Relaxed structures: In2GaTeSe2

A uniaxial stress strained In2GaTeSe2 along [11-20]. Positive strain is tensile. Indices refer to the conventional cell of the ordered crystal (P3m1). The atoms and the rest of the lattice relaxed, so that the only stress is the imposed one.

In2GaTeSe2 (P3m1), relaxed in rVV10:
{"group": "P3m1", "cell": {"a": 4.135, "c": 25.093}, "sites": [["Ga", "1a", 0, 0, 0.117], ["Ga", "1b", "1/3", "2/3", 0.6679], ["In", "1a", 0, 0, 0.0105], ["In", "1b", "1/3", "2/3", 0.7736], ["In", "1c", "2/3", "1/3", 0.3269], ["In", "1c", "2/3", "1/3", 0.4401], ["Se", "1b", "1/3", "2/3", 0.2763], ["Se", "1b", "1/3", "2/3", 0.491], ["Se", "1c", "2/3", "1/3", 0.1591], ["Se", "1c", "2/3", "1/3", 0.9598], ["Te", "1a", 0, 0, 0.6161], ["Te", "1a", 0, 0, 0.8347]]}

In2GaTeSe2 (P3m1), -1.6% uniaxial strain along [11-20], relaxed in r2SCAN+D3(BJ):
{"group": "Cm", "cell": {"a": 7.023, "b": 3.973, "c": 25.442, "beta": 90.31}, "sites": [["Ga", "2a", 0.0016, 0, 0.1152], ["Ga", "2a", 0.1664, 0.5, 0.6696], ["In", "2a", 0.0009, 0, 0.0123], ["In", "2a", 0.1691, 0.5, 0.7717], ["In", "2a", 0.3335, 0, 0.3288], ["In", "2a", 0.3354, 0, 0.4383], ["Se", "2a", 0.1633, 0.5, 0.2791], ["Se", "2a", 0.1672, 0.5, 0.4883], ["Se", "2a", 0.3307, 0, 0.9626], ["Se", "2a", 0.3347, 0, 0.1562], ["Te", "2a", 0.0006, 0, 0.832], ["Te", "2a", 0.4966, 0.5, 0.6191]]}

In2GaTeSe2 (P3m1), -1.6% uniaxial strain along [11-20], relaxed in rVV10:
{"group": "Cm", "cell": {"a": 7.192, "b": 4.069, "c": 25.205, "beta": 90.35}, "sites": [["Ga", "2a", 0.0012, 0, 0.1167], ["Ga", "2a", 0.1666, 0.5, 0.6681], ["In", "2a", 0.0003, 0, 0.0108], ["In", "2a", 0.1694, 0.5, 0.7733], ["In", "2a", 0.3335, 0, 0.3273], ["In", "2a", 0.3357, 0, 0.4399], ["Se", "2a", 0.1633, 0.5, 0.2763], ["Se", "2a", 0.1677, 0.5, 0.4911], ["Se", "2a", 0.33, 0, 0.9597], ["Se", "2a", 0.3345, 0, 0.159], ["Te", "2a", 0.0011, 0, 0.8347], ["Te", "2a", 0.4967, 0.5, 0.6162]]}

In2GaTeSe2 (P3m1), -0.8% uniaxial strain along [11-20], relaxed in r2SCAN+D3(BJ):
{"group": "Cm", "cell": {"a": 7.008, "b": 4.005, "c": 25.394, "beta": 90.14}, "sites": [["Ga", "2a", 0.0007, 0, 0.1153], ["Ga", "2a", 0.1662, 0.5, 0.6695], ["In", "2a", 0.0005, 0, 0.0121], ["In", "2a", 0.1681, 0.5, 0.7718], ["In", "2a", 0.3334, 0, 0.3287], ["In", "2a", 0.3344, 0, 0.4384], ["Se", "2a", 0.1651, 0.5, 0.2791], ["Se", "2a", 0.1669, 0.5, 0.4882], ["Se", "2a", 0.3321, 0, 0.9626], ["Se", "2a", 0.334, 0, 0.1562], ["Te", "2a", 0.0004, 0, 0.832], ["Te", "2a", 0.4981, 0.5, 0.6191]]}

In2GaTeSe2 (P3m1), -0.8% uniaxial strain along [11-20], relaxed in rVV10:
{"group": "Cm", "cell": {"a": 7.177, "b": 4.102, "c": 25.144, "beta": 90.18}, "sites": [["Ga", "2a", 0.0006, 0, 0.1169], ["Ga", "2a", 0.1665, 0.5, 0.668], ["In", "2a", 0.0002, 0, 0.0106], ["In", "2a", 0.1681, 0.5, 0.7734], ["In", "2a", 0.3334, 0, 0.3271], ["In", "2a", 0.3345, 0, 0.44], ["Se", "2a", 0.165, 0.5, 0.2763], ["Se", "2a", 0.1672, 0.5, 0.491], ["Se", "2a", 0.3317, 0, 0.9597], ["Se", "2a", 0.3339, 0, 0.1591], ["Te", "2a", 0.0005, 0, 0.8347], ["Te", "2a", 0.4983, 0.5, 0.6162]]}

In2GaTeSe2 (P3m1), +0.8% uniaxial strain along [11-20], relaxed in r2SCAN+D3(BJ):
{"group": "Cm", "cell": {"a": 6.978, "b": 4.07, "c": 25.283, "beta": 90.18}, "sites": [["Ga", "2a", 0.0005, 0, 0.1156], ["Ga", "2a", 0.3334, 0, 0.6693], ["In", "2a", 0, 0, 0.012], ["In", "2a", 0.1667, 0.5, 0.3283], ["In", "2a", 0.168, 0.5, 0.4386], ["In", "2a", 0.3348, 0, 0.7721], ["Se", "2a", 0.1648, 0.5, 0.9628], ["Se", "2a", 0.1672, 0.5, 0.1562], ["Se", "2a", 0.3316, 0, 0.279], ["Se", "2a", 0.334, 0, 0.488], ["Te", "2a", 0.0006, 0, 0.832], ["Te", "2a", 0.4984, 0.5, 0.6191]]}

In2GaTeSe2 (P3m1), +0.8% uniaxial strain along [11-20], relaxed in rVV10:
{"group": "Cm", "cell": {"a": 7.146, "b": 4.168, "c": 25.031, "beta": 90.17}, "sites": [["Ga", "2a", 0.0005, 0, 0.1172], ["Ga", "2a", 0.3332, 0, 0.6678], ["In", "2a", 0.0001, 0, 0.0104], ["In", "2a", 0.1666, 0.5, 0.3267], ["In", "2a", 0.1677, 0.5, 0.4402], ["In", "2a", 0.3352, 0, 0.7737], ["Se", "2a", 0.165, 0.5, 0.9598], ["Se", "2a", 0.1671, 0.5, 0.1591], ["Se", "2a", 0.3315, 0, 0.2763], ["Se", "2a", 0.3337, 0, 0.491], ["Te", "2a", 0.001, 0, 0.8348], ["Te", "2a", 0.4983, 0.5, 0.6161]]}

In2GaTeSe2 (P3m1), +1.6% uniaxial strain along [11-20], relaxed in r2SCAN+D3(BJ):
{"group": "Cm", "cell": {"a": 6.963, "b": 4.102, "c": 25.226, "beta": 90.36}, "sites": [["Ga", "2a", 0.0013, 0, 0.1157], ["Ga", "2a", 0.3334, 0, 0.6693], ["In", "2a", 0.0003, 0, 0.0119], ["In", "2a", 0.1666, 0.5, 0.3281], ["In", "2a", 0.169, 0.5, 0.4386], ["In", "2a", 0.3363, 0, 0.7723], ["Se", "2a", 0.1633, 0.5, 0.9629], ["Se", "2a", 0.1679, 0.5, 0.1562], ["Se", "2a", 0.3296, 0, 0.279], ["Se", "2a", 0.3342, 0, 0.4879], ["Te", "2a", 0.0013, 0, 0.832], ["Te", "2a", 0.4969, 0.5, 0.6191]]}

In2GaTeSe2 (P3m1), +1.6% uniaxial strain along [11-20], relaxed in rVV10:
{"group": "Cm", "cell": {"a": 7.13, "b": 4.201, "c": 24.974, "beta": 90.39}, "sites": [["Ga", "2a", 0.0012, 0, 0.1174], ["Ga", "2a", 0.3333, 0, 0.6676], ["In", "2a", 0.0001, 0, 0.0103], ["In", "2a", 0.1665, 0.5, 0.3266], ["In", "2a", 0.1691, 0.5, 0.4403], ["In", "2a", 0.3366, 0, 0.7739], ["Se", "2a", 0.163, 0.5, 0.9599], ["Se", "2a", 0.1679, 0.5, 0.1591], ["Se", "2a", 0.3295, 0, 0.2763], ["Se", "2a", 0.3345, 0, 0.4909], ["Te", "2a", 0.0017, 0, 0.8348], ["Te", "2a", 0.4967, 0.5, 0.6161]]}

In2GaTeSe2 (P3m1), +1.6% uniaxial strain along [11-20], other dimensions held, relaxed in r2SCAN+D3(BJ):
{"group": "Cm", "cell": {"a": 6.993, "b": 4.102, "c": 25.338, "beta": 90.0}, "sites": [["Ga", "2a", 0.0006, 0, 0.1155], ["Ga", "2a", 0.3338, 0, 0.6694], ["In", "2a", 0.0012, 0, 0.012], ["In", "2a", 0.167, 0.5, 0.3283], ["In", "2a", 0.1677, 0.5, 0.4385], ["In", "2a", 0.335, 0, 0.7721], ["Se", "2a", 0.1658, 0.5, 0.9633], ["Se", "2a", 0.1667, 0.5, 0.1558], ["Se", "2a", 0.3317, 0, 0.2796], ["Se", "2a", 0.3325, 0, 0.4875], ["Te", "2a", 0.4989, 0.5, 0.6196], ["Te", "2a", 0.4993, 0.5, 0.8315]]}

In2GaTeSe2 (P3m1), +1.6% uniaxial strain along [11-20], other dimensions held, relaxed in rVV10:
{"group": "Cm", "cell": {"a": 7.162, "b": 4.201, "c": 25.093, "beta": 90.0}, "sites": [["Ga", "2a", 0.0007, 0, 0.1172], ["Ga", "2a", 0.3333, 0, 0.6678], ["In", "2a", 0.001, 0, 0.0104], ["In", "2a", 0.1673, 0.5, 0.3267], ["In", "2a", 0.1682, 0.5, 0.4401], ["In", "2a", 0.3346, 0, 0.7737], ["Se", "2a", 0.1656, 0.5, 0.9603], ["Se", "2a", 0.1668, 0.5, 0.1587], ["Se", "2a", 0.332, 0, 0.2767], ["Se", "2a", 0.3331, 0, 0.4904], ["Te", "2a", 0.4983, 0.5, 0.6166], ["Te", "2a", 0.4991, 0.5, 0.8343]]}
